Relaxed structures: MgCdHg3S5

Biaxial strain was applied to MgCdHg3S5 in the (10-10) plane. Positive strain is tensile. Indices refer to the conventional cell of the ordered crystal (R3m). The atoms and the rest of the lattice relaxed, so that the only stress is the imposed one.

MgCdHg3S5 (R3m), relaxed in BEEF-vdW (VASP):
{"group": "R3m", "cell": {"a": 4.223, "c": 51.649}, "sites": [["Cd", "3a", 0, 0, 0.799], ["Hg", "3a", 0, 0, 0.2004], ["Hg", "3a", 0, 0, 0.3986], ["Hg", "3a", 0, 0, 0.6026], ["Mg", "3a", 0, 0, 0.9995], ["S", "3a", 0, 0, 0.0472], ["S", "3a", 0, 0, 0.251], ["S", "3a", 0, 0, 0.4492], ["S", "3a", 0, 0, 0.6534], ["S", "3a", 0, 0, 0.8491]]}

MgCdHg3S5 (R3m), relaxed in PBEsol+D3(BJ) (SIESTA):
{"group": "R3m", "cell": {"a": 4.104, "c": 49.7}, "sites": [["Cd", "3a", 0, 0, 0.2009], ["Hg", "3a", 0, 0, 0.398], ["Hg", "3a", 0, 0, 0.6013], ["Hg", "3a", 0, 0, 0.8], ["Mg", "3a", 0, 0, 0.0007], ["S", "3a", 0, 0, 0.1505], ["S", "3a", 0, 0, 0.3471], ["S", "3a", 0, 0, 0.5505], ["S", "3a", 0, 0, 0.7492], ["S", "3a", 0, 0, 0.9517]]}

MgCdHg3S5 (R3m), -1.5% biaxial strain in the (10-10) plane, relaxed in r2SCAN (our DFT code):
{"group": "Cm", "cell": {"a": 7.318, "b": 4.091, "c": 16.841, "beta": 99.28}, "sites": [["Cd", "2a", 0.2984, 0.5, 0.3965], ["Hg", "2a", 0.0997, 0.5, 0.8055], ["Hg", "2a", 0.1971, 0, 0.6], ["Hg", "2a", 0.3948, 0, 0.195], ["Mg", "2a", 0.499, 0.5, 0.9977], ["S", "2a", 0.049, 0, 0.1443], ["S", "2a", 0.1556, 0.5, 0.9597], ["S", "2a", 0.2531, 0, 0.7535], ["S", "2a", 0.3511, 0.5, 0.5491], ["S", "2a", 0.4522, 0, 0.3487]]}

MgCdHg3S5 (R3m), -1.5% biaxial strain in the (10-10) plane, relaxed in PBEsol (our DFT code):
{"group": "Cm", "cell": {"a": 7.269, "b": 4.064, "c": 16.678, "beta": 99.32}, "sites": [["Cd", "2a", 0.2019, 0, 0.6035], ["Hg", "2a", 0.1048, 0.5, 0.8049], ["Hg", "2a", 0.3027, 0.5, 0.4005], ["Hg", "2a", 0.4003, 0, 0.195], ["Mg", "2a", 0.0013, 0, 0.0025], ["S", "2a", 0.048, 0.5, 0.651], ["S", "2a", 0.1487, 0, 0.4506], ["S", "2a", 0.247, 0.5, 0.2466], ["S", "2a", 0.3446, 0, 0.0408], ["S", "2a", 0.4506, 0.5, 0.8546]]}

MgCdHg3S5 (R3m), -1.5% biaxial strain in the (10-10) plane, relaxed in BEEF-vdW (VASP):
{"group": "Cm", "cell": {"a": 7.433, "b": 4.16, "c": 17.176, "beta": 99.22}, "sites": [["Cd", "2a", 0.2985, 0.5, 0.3961], ["Hg", "2a", 0.1009, 0.5, 0.8072], ["Hg", "2a", 0.1984, 0, 0.6004], ["Hg", "2a", 0.3953, 0, 0.1948], ["Mg", "2a", 0.4976, 0.5, 0.9978], ["S", "2a", 0.0483, 0, 0.1424], ["S", "2a", 0.1545, 0.5, 0.9613], ["S", "2a", 0.2531, 0, 0.7538], ["S", "2a", 0.3513, 0.5, 0.5481], ["S", "2a", 0.452, 0, 0.3482]]}

MgCdHg3S5 (R3m), -1.5% biaxial strain in the (10-10) plane, relaxed in PBEsol+D3(BJ) (SIESTA):
{"group": "Cm", "cell": {"a": 7.248, "b": 4.043, "c": 16.543, "beta": 99.53}, "sites": [["Cd", "2a", 0.298, 0.5, 0.3962], ["Hg", "2a", 0.0992, 0.5, 0.8055], ["Hg", "2a", 0.1963, 0, 0.5988], ["Hg", "2a", 0.3956, 0, 0.1947], ["Mg", "2a", 0.4991, 0.5, 0.9969], ["S", "2a", 0.05, 0, 0.1454], ["S", "2a", 0.1566, 0.5, 0.9602], ["S", "2a", 0.2525, 0, 0.7535], ["S", "2a", 0.3507, 0.5, 0.5494], ["S", "2a", 0.4522, 0, 0.3493]]}

MgCdHg3S5 (R3m), -3% biaxial strain in the (10-10) plane, relaxed in r2SCAN (our DFT code):
{"group": "Cm", "cell": {"a": 7.443, "b": 4.029, "c": 16.636, "beta": 100.4}, "sites": [["Cd", "2a", 0.2976, 0.5, 0.3955], ["Hg", "2a", 0.0975, 0.5, 0.8048], ["Hg", "2a", 0.1935, 0, 0.5988], ["Hg", "2a", 0.3907, 0, 0.1938], ["Mg", "2a", 0.4985, 0.5, 0.9969], ["S", "2a", 0.0501, 0, 0.145], ["S", "2a", 0.1585, 0.5, 0.9611], ["S", "2a", 0.2556, 0, 0.7545], ["S", "2a", 0.3526, 0.5, 0.55], ["S", "2a", 0.4554, 0, 0.3496]]}

MgCdHg3S5 (R3m), -3% biaxial strain in the (10-10) plane, relaxed in PBEsol (our DFT code):
{"group": "Cm", "cell": {"a": 7.392, "b": 4.002, "c": 16.477, "beta": 100.47}, "sites": [["Cd", "2a", 0.2029, 0, 0.6045], ["Hg", "2a", 0.1087, 0.5, 0.8062], ["Hg", "2a", 0.3057, 0.5, 0.4016], ["Hg", "2a", 0.4021, 0, 0.1955], ["Mg", "2a", 0.0024, 0, 0.0034], ["S", "2a", 0.0452, 0.5, 0.6502], ["S", "2a", 0.147, 0, 0.4498], ["S", "2a", 0.2445, 0.5, 0.2456], ["S", "2a", 0.342, 0, 0.0392], ["S", "2a", 0.4496, 0.5, 0.854]]}

MgCdHg3S5 (R3m), -3% biaxial strain in the (10-10) plane, relaxed in BEEF-vdW (VASP):
{"group": "Cm", "cell": {"a": 7.554, "b": 4.096, "c": 16.966, "beta": 100.33}, "sites": [["Cd", "2a", 0.2978, 0.5, 0.3954], ["Hg", "2a", 0.0991, 0.5, 0.8065], ["Hg", "2a", 0.1951, 0, 0.5994], ["Hg", "2a", 0.3915, 0, 0.1937], ["Mg", "2a", 0.4972, 0.5, 0.997], ["S", "2a", 0.0493, 0, 0.143], ["S", "2a", 0.1571, 0.5, 0.9624], ["S", "2a", 0.2555, 0, 0.7546], ["S", "2a", 0.3527, 0.5, 0.549], ["S", "2a", 0.4548, 0, 0.349]]}

MgCdHg3S5 (R3m), -3% biaxial strain in the (10-10) plane, relaxed in PBEsol+D3(BJ) (SIESTA):
{"group": "Cm", "cell": {"a": 7.384, "b": 3.981, "c": 16.35, "beta": 100.8}, "sites": [["Cd", "2a", 0.2029, 0, 0.605], ["Hg", "2a", 0.109, 0.5, 0.8067], ["Hg", "2a", 0.3079, 0.5, 0.4023], ["Hg", "2a", 0.4013, 0, 0.1949], ["Mg", "2a", 0.0022, 0, 0.0041], ["S", "2a", 0.0447, 0.5, 0.6499], ["S", "2a", 0.1484, 0, 0.4498], ["S", "2a", 0.2438, 0.5, 0.2453], ["S", "2a", 0.3404, 0, 0.038], ["S", "2a", 0.4495, 0.5, 0.854]]}

MgCdHg3S5 (R3m), -4.5% biaxial strain in the (10-10) plane, relaxed in r2SCAN (our DFT code):
{"group": "Cm", "cell": {"a": 7.567, "b": 3.966, "c": 16.43, "beta": 101.46}, "sites": [["Cd", "2a", 0.2965, 0.5, 0.3945], ["Hg", "2a", 0.0954, 0.5, 0.8041], ["Hg", "2a", 0.1896, 0, 0.5974], ["Hg", "2a", 0.3869, 0, 0.1925], ["Mg", "2a", 0.4979, 0.5, 0.9961], ["S", "2a", 0.0515, 0, 0.1459], ["S", "2a", 0.1616, 0.5, 0.9625], ["S", "2a", 0.2582, 0, 0.7555], ["S", "2a", 0.354, 0.5, 0.551], ["S", "2a", 0.4584, 0, 0.3506]]}

MgCdHg3S5 (R3m), -4.5% biaxial strain in the (10-10) plane, relaxed in PBEsol (our DFT code):
{"group": "Cm", "cell": {"a": 7.515, "b": 3.94, "c": 16.274, "beta": 101.54}, "sites": [["Cd", "2a", 0.2043, 0, 0.6056], ["Hg", "2a", 0.1119, 0.5, 0.8077], ["Hg", "2a", 0.3096, 0.5, 0.4028], ["Hg", "2a", 0.4046, 0, 0.196], ["Mg", "2a", 0.0028, 0, 0.0043], ["S", "2a", 0.0425, 0.5, 0.6493], ["S", "2a", 0.1458, 0, 0.4489], ["S", "2a", 0.2423, 0.5, 0.2446], ["S", "2a", 0.3384, 0, 0.0375], ["S", "2a", 0.4478, 0.5, 0.8534]]}

MgCdHg3S5 (R3m), -4.5% biaxial strain in the (10-10) plane, relaxed in BEEF-vdW (VASP):
{"group": "Cm", "cell": {"a": 7.676, "b": 4.033, "c": 16.756, "beta": 101.39}, "sites": [["Cd", "2a", 0.2033, 0, 0.6056], ["Hg", "2a", 0.1125, 0.5, 0.8074], ["Hg", "2a", 0.3085, 0.5, 0.4018], ["Hg", "2a", 0.4028, 0, 0.1942], ["Mg", "2a", 0.0028, 0, 0.0037], ["S", "2a", 0.0425, 0.5, 0.6501], ["S", "2a", 0.146, 0, 0.4502], ["S", "2a", 0.242, 0.5, 0.2445], ["S", "2a", 0.3399, 0, 0.0364], ["S", "2a", 0.4498, 0.5, 0.8561]]}

MgCdHg3S5 (R3m), -4.5% biaxial strain in the (10-10) plane, relaxed in PBEsol+D3(BJ) (SIESTA):
{"group": "Cm", "cell": {"a": 7.517, "b": 3.92, "c": 16.155, "beta": 101.96}, "sites": [["Cd", "2a", 0.2964, 0.5, 0.3938], ["Hg", "2a", 0.0985, 0.5, 0.8048], ["Hg", "2a", 0.1878, 0, 0.5964], ["Hg", "2a", 0.3866, 0, 0.1917], ["Mg", "2a", 0.4959, 0.5, 0.9947], ["S", "2a", 0.0512, 0, 0.1466], ["S", "2a", 0.1622, 0.5, 0.9641], ["S", "2a", 0.2602, 0, 0.7559], ["S", "2a", 0.3524, 0.5, 0.5511], ["S", "2a", 0.4587, 0, 0.351]]}

MgCdHg3S5 (R3m), -4.5% biaxial strain in the (10-10) plane, other dimensions held, relaxed in r2SCAN (our DFT code):
{"group": "Cm", "cell": {"a": 7.194, "b": 3.966, "c": 16.295, "beta": 98.46}, "sites": [["Cd", "2a", 0.1951, 0, 0.6043], ["Hg", "2a", 0.1091, 0.5, 0.8063], ["Hg", "2a", 0.3072, 0.5, 0.3997], ["Hg", "2a", 0.4347, 0, 0.1921], ["Mg", "2a", 0.4805, 0.5, 0.0041], ["S", "2a", 0.0368, 0.5, 0.6517], ["S", "2a", 0.1492, 0, 0.4505], ["S", "2a", 0.2701, 0.5, 0.2452], ["S", "2a", 0.3195, 0, 0.0391], ["S", "2a", 0.4479, 0.5, 0.8569]]}

MgCdHg3S5 (R3m), -4.5% biaxial strain in the (10-10) plane, other dimensions held, relaxed in PBEsol (our DFT code):
{"group": "Cm", "cell": {"a": 7.146, "b": 3.94, "c": 16.137, "beta": 98.49}, "sites": [["Cd", "2a", 0.1976, 0, 0.6043], ["Hg", "2a", 0.1085, 0.5, 0.8066], ["Hg", "2a", 0.3083, 0.5, 0.4], ["Hg", "2a", 0.4352, 0, 0.1921], ["Mg", "2a", 0.4768, 0.5, 0.0046], ["S", "2a", 0.0391, 0.5, 0.6515], ["S", "2a", 0.1502, 0, 0.4502], ["S", "2a", 0.2711, 0.5, 0.245], ["S", "2a", 0.3155, 0, 0.0394], ["S", "2a", 0.4477, 0.5, 0.8563]]}

MgCdHg3S5 (R3m), -4.5% biaxial strain in the (10-10) plane, other dimensions held, relaxed in BEEF-vdW (VASP):
{"group": "Cm", "cell": {"a": 7.315, "b": 4.033, "c": 16.621, "beta": 98.44}, "sites": [["Cd", "2a", 0.1973, 0, 0.6045], ["Hg", "2a", 0.118, 0.5, 0.8061], ["Hg", "2a", 0.3122, 0.5, 0.3998], ["Hg", "2a", 0.3969, 0, 0.1921], ["Mg", "2a", 0.4998, 0.5, 0.0037], ["S", "2a", 0.0394, 0.5, 0.6519], ["S", "2a", 0.1518, 0, 0.4515], ["S", "2a", 0.2392, 0.5, 0.2456], ["S", "2a", 0.3382, 0, 0.0368], ["S", "2a", 0.4571, 0.5, 0.858]]}

MgCdHg3S5 (R3m), -4.5% biaxial strain in the (10-10) plane, other dimensions held, relaxed in PBEsol+D3(BJ) (SIESTA):
{"group": "Cm", "cell": {"a": 7.109, "b": 3.92, "c": 15.998, "beta": 98.52}, "sites": [["Cd", "2a", 0.3173, 0.5, 0.396], ["Hg", "2a", 0.0213, 0.5, 0.814], ["Hg", "2a", 0.1964, 0, 0.6026], ["Hg", "2a", 0.3823, 0, 0.1931], ["Mg", "2a", 0.058, 0, 0.9937], ["S", "2a", 0.0439, 0, 0.1405], ["S", "2a", 0.1888, 0, 0.7562], ["S", "2a", 0.2165, 0.5, 0.9561], ["S", "2a", 0.3507, 0.5, 0.5501], ["S", "2a", 0.4747, 0, 0.3477]]}
